Relaxed structures: Ta3NbC4

In Ta3NbC4, every Nb atom was replaced by Ti or Hf. Each began in the structure of Ta3NbC4, and the atoms and the lattice relaxed within its symmetry.

Ta3NbC4 (I4/mmm), relaxed in rev-vdW-DF2 (VASP):
{"group": "I4/mmm", "cell": {"a": 4.474, "c": 8.945}, "sites": [["C", "4c", 0, 0.5, 0], ["C", "4e", 0, 0, 0.2525], ["Nb", "2a", 0, 0, 0], ["Ta", "2b", 0, 0, 0.5], ["Ta", "4d", 0, 0.5, 0.25]]}

Ta3TiC4 (I4/mmm), relaxed in PBEsol (our DFT code):
{"group": "I4/mmm", "cell": {"a": 4.408, "c": 8.813}, "sites": [["C", "4c", 0, 0.5, 0], ["C", "4e", 0, 0, 0.2472], ["Ta", "2b", 0, 0, 0.5], ["Ta", "4d", 0, 0.5, 0.25], ["Ti", "2a", 0, 0, 0]]}

Ta3HfC4 (I4/mmm), relaxed in rev-vdW-DF2 (VASP):
{"group": "I4/mmm", "cell": {"a": 4.5, "c": 9.004}, "sites": [["C", "4c", 0, 0.5, 0], ["C", "4e", 0, 0, 0.251], ["Hf", "2a", 0, 0, 0], ["Ta", "2b", 0, 0, 0.5], ["Ta", "4d", 0, 0.5, 0.25]]}

Ta3HfC4 (I4/mmm), held on the lattice of Ta3NbC4, relaxed in PBEsol (our DFT code):
{"group": "I4/mmm", "cell": {"a": 4.443, "c": 8.883}, "sites": [["C", "4c", 0, 0.5, 0], ["C", "4e", 0, 0, 0.2512], ["Hf", "2a", 0, 0, 0], ["Ta", "2b", 0, 0, 0.5], ["Ta", "4d", 0, 0.5, 0.25]]}

Ta3HfC4 (I4/mmm), held on the lattice of Ta3NbC4, relaxed in r2SCAN (our DFT code):
{"group": "I4/mmm", "cell": {"a": 4.467, "c": 8.935}, "sites": [["C", "4c", 0, 0.5, 0], ["C", "4e", 0, 0, 0.2511], ["Hf", "2a", 0, 0, 0], ["Ta", "2b", 0, 0, 0.5], ["Ta", "4d", 0, 0.5, 0.25]]}
